Relaxed structures: Hf5C4N

The outermost plane of C on both faces of a (100) film of Hf5C4N was replaced by B, O or Si. The film has 30 atoms in its cell. They relaxed, at the in-plane lattice that an earlier step gave it.

A (100) film of Hf5C4N, about 11 Å thick ({310} on the underlying cubic axes), relaxed in PBEsol:
30
Lattice="7.2569 0 0 0 4.5858 0 0 0 23.1774" pbc="T T F"
C 6.713 0 6.536
Hf 6.73 2.293 6.58
C 1.484 2.293 7.264
Hf 1.477 0 7.378
N 3.568 0 8.028
Hf 3.552 2.293 8.072
Hf 5.768 0 8.574
C 5.799 2.293 8.562
C 0.722 0 9.425
Hf 0.703 2.293 9.48
C 2.903 2.293 10.129
Hf 2.889 0 10.191
C 5.093 0 10.837
Hf 5.075 2.293 10.839
Hf 0 0 11.589
N 0 2.293 11.589
C 2.164 0 12.34
Hf 2.182 2.293 12.338
Hf 4.368 0 12.986
C 4.354 2.293 13.049
Hf 6.553 2.293 13.697
C 6.535 0 13.752
Hf 1.489 0 14.603
C 1.458 2.293 14.615
N 3.689 0 15.149
Hf 3.705 2.293 15.105
Hf 5.78 0 15.799
C 5.773 2.293 15.914
C 0.544 0 16.642
Hf 0.527 2.293 16.598

A (100) film of Hf5C4N, about 11 Å thick ({310} on the underlying cubic axes), relaxed in r2SCAN:
30
Lattice="7.2569 0 0 0 4.5858 0 0 0 23.1774" pbc="T T F"
C 6.71 0 6.488
Hf 6.733 2.293 6.528
C 1.489 2.293 7.223
Hf 1.473 0 7.338
N 3.568 0 8.01
Hf 3.548 2.293 8.047
Hf 5.767 0 8.535
C 5.795 2.293 8.526
C 0.719 0 9.402
Hf 0.701 2.293 9.459
C 2.903 2.293 10.112
Hf 2.89 0 10.181
C 5.093 0 10.835
Hf 5.074 2.293 10.834
Hf 0 0 11.589
N 0 2.293 11.589
C 2.164 0 12.342
Hf 2.183 2.293 12.343
Hf 4.367 0 12.996
C 4.354 2.293 13.065
Hf 6.556 2.293 13.718
C 6.538 0 13.775
Hf 1.49 0 14.642
C 1.462 2.293 14.651
Hf 3.709 2.293 15.131
N 3.689 0 15.168
Hf 5.783 0 15.839
C 5.768 2.293 15.954
Hf 0.524 2.293 16.649
C 0.547 0 16.689

A (100) film of Hf5C4N, about 11 Å thick ({310} on the underlying cubic axes), with B for the outermost C, relaxed in PBEsol:
30
Lattice="7.2569 0 0 0 4.5858 0 0 0 23.1054" pbc="T T F"
B 6.647 0 6.373
Hf 6.725 2.293 6.514
C 1.491 2.293 7.217
Hf 1.528 0 7.35
N 3.559 0 8.004
Hf 3.568 2.293 8.033
C 5.801 2.293 8.531
Hf 5.758 0 8.604
C 0.726 0 9.393
Hf 0.696 2.293 9.42
C 2.91 2.293 10.095
Hf 2.878 0 10.152
C 5.1 0 10.797
Hf 5.071 2.293 10.809
Hf 0 0 11.553
N 0 2.293 11.553
C 2.157 0 12.308
Hf 2.186 2.293 12.296
Hf 4.379 0 12.953
C 4.346 2.293 13.011
C 6.53 0 13.712
Hf 6.561 2.293 13.686
Hf 1.499 0 14.501
C 1.456 2.293 14.575
N 3.698 0 15.101
Hf 3.689 2.293 15.072
Hf 5.729 0 15.755
C 5.766 2.293 15.889
Hf 0.532 2.293 16.592
B 0.61 0 16.732

A (100) film of Hf5C4N, about 11 Å thick ({310} on the underlying cubic axes), with B for the outermost C, relaxed in r2SCAN:
30
Lattice="7.2569 0 0 0 4.5858 0 0 0 23.1054" pbc="T T F"
B 6.638 0 6.318
Hf 6.727 2.293 6.455
C 1.495 2.293 7.181
Hf 1.52 0 7.307
N 3.554 0 7.991
Hf 3.562 2.293 8.006
C 5.796 2.293 8.498
Hf 5.757 0 8.56
C 0.724 0 9.374
Hf 0.692 2.293 9.392
Hf 2.877 0 10.141
C 2.91 2.293 10.08
C 5.101 0 10.795
Hf 5.071 2.293 10.801
Hf 0 0 11.553
N 0 2.293 11.553
C 2.156 0 12.311
Hf 2.186 2.293 12.305
Hf 4.38 0 12.965
C 4.347 2.293 13.025
C 6.533 0 13.731
Hf 6.565 2.293 13.713
Hf 1.5 0 14.545
C 1.461 2.293 14.608
N 3.703 0 15.114
Hf 3.695 2.293 15.1
Hf 5.737 0 15.798
C 5.762 2.293 15.924
Hf 0.53 2.293 16.65
B 0.619 0 16.788

A (100) film of Hf5C4N, about 11 Å thick ({310} on the underlying cubic axes), with O for the outermost C, relaxed in PBEsol:
30
Lattice="7.2569 0 0 0 4.5858 0 0 0 23.1054" pbc="T T F"
O 6.705 0 6.523
Hf 6.712 2.293 6.62
C 1.447 2.293 7.192
Hf 1.494 0 7.389
N 3.587 0 7.944
Hf 3.55 2.293 8.042
C 5.811 2.293 8.529
Hf 5.72 0 8.642
C 0.722 0 9.369
Hf 0.702 2.293 9.473
C 2.898 2.293 10.082
Hf 2.888 0 10.175
C 5.101 0 10.793
Hf 5.067 2.293 10.82
Hf 0 0 11.553
N 0 2.293 11.553
C 2.156 0 12.312
Hf 2.19 2.293 12.286
Hf 4.369 0 12.931
C 4.359 2.293 13.024
Hf 6.555 2.293 13.633
C 6.535 0 13.737
Hf 1.537 0 14.463
C 1.446 2.293 14.577
Hf 3.707 2.293 15.063
N 3.67 0 15.161
Hf 5.763 0 15.716
C 5.81 2.293 15.913
Hf 0.544 2.293 16.486
O 0.551 0 16.583

A (100) film of Hf5C4N, about 11 Å thick ({310} on the underlying cubic axes), with O for the outermost C, relaxed in r2SCAN:
30
Lattice="7.2569 0 0 0 4.5858 0 0 0 23.1054" pbc="T T F"
O 6.699 0 6.489
Hf 6.7 2.293 6.576
C 1.437 2.293 7.15
Hf 1.49 0 7.355
N 3.579 0 7.922
Hf 3.544 2.293 8.013
C 5.806 2.293 8.493
Hf 5.713 0 8.625
C 0.718 0 9.345
Hf 0.696 2.293 9.457
C 2.895 2.293 10.063
Hf 2.884 0 10.168
C 5.102 0 10.786
Hf 5.06 2.293 10.815
Hf 0 0 11.553
N 0 2.293 11.553
C 2.155 0 12.319
Hf 2.197 2.293 12.29
Hf 4.373 0 12.938
C 4.362 2.293 13.042
Hf 6.561 2.293 13.649
C 6.539 0 13.761
Hf 1.544 0 14.48
C 1.451 2.293 14.613
Hf 3.713 2.293 15.093
N 3.678 0 15.183
Hf 5.767 0 15.75
C 5.82 2.293 15.956
Hf 0.557 2.293 16.529
O 0.558 0 16.616

A (100) film of Hf5C4N, about 11 Å thick ({310} on the underlying cubic axes), with Si for the outermost C, relaxed in PBEsol:
30
Lattice="7.2569 0 0 0 4.5858 0 0 0 23.1054" pbc="T T F"
Si 6.11 0 5.779
Hf 6.726 2.293 6.555
C 1.519 2.293 7.207
Hf 1.534 0 7.337
N 3.543 0 7.997
Hf 3.598 2.293 8.004
Hf 5.736 0 8.649
C 5.807 2.293 8.572
C 0.719 0 9.365
Hf 0.707 2.293 9.426
Hf 2.879 0 10.147
C 2.91 2.293 10.082
C 5.099 0 10.799
Hf 5.064 2.293 10.821
Hf 0 0 11.553
N 0 2.293 11.553
C 2.158 0 12.306
Hf 2.193 2.293 12.285
Hf 4.378 0 12.958
C 4.347 2.293 13.024
C 6.538 0 13.741
Hf 6.55 2.293 13.679
Hf 1.521 0 14.456
C 1.45 2.293 14.533
N 3.714 0 15.108
Hf 3.659 2.293 15.101
Hf 5.723 0 15.769
C 5.738 2.293 15.899
Hf 0.531 2.293 16.55
Si 1.147 0 17.327

A (100) film of Hf5C4N, about 11 Å thick ({310} on the underlying cubic axes), with Si for the outermost C, relaxed in r2SCAN:
30
Lattice="7.2569 0 0 0 4.5858 0 0 0 23.1054" pbc="T T F"
Si 6.175 0 5.694
Hf 6.728 2.293 6.5
C 1.522 2.293 7.177
Hf 1.535 0 7.293
N 3.538 0 7.987
Hf 3.592 2.293 7.984
C 5.802 2.293 8.537
Hf 5.735 0 8.611
C 0.717 0 9.345
Hf 0.703 2.293 9.4
Hf 2.878 0 10.138
C 2.909 2.293 10.071
C 5.102 0 10.791
Hf 5.063 2.293 10.815
Hf 0 0 11.553
N 0 2.293 11.553
C 2.155 0 12.314
Hf 2.194 2.293 12.291
Hf 4.379 0 12.967
C 4.348 2.293 13.034
Hf 6.554 2.293 13.705
C 6.539 0 13.761
Hf 1.522 0 14.495
C 1.455 2.293 14.568
N 3.719 0 15.118
Hf 3.665 2.293 15.121
Hf 5.722 0 15.812
C 5.735 2.293 15.928
Hf 0.528 2.293 16.606
Si 1.082 0 17.412
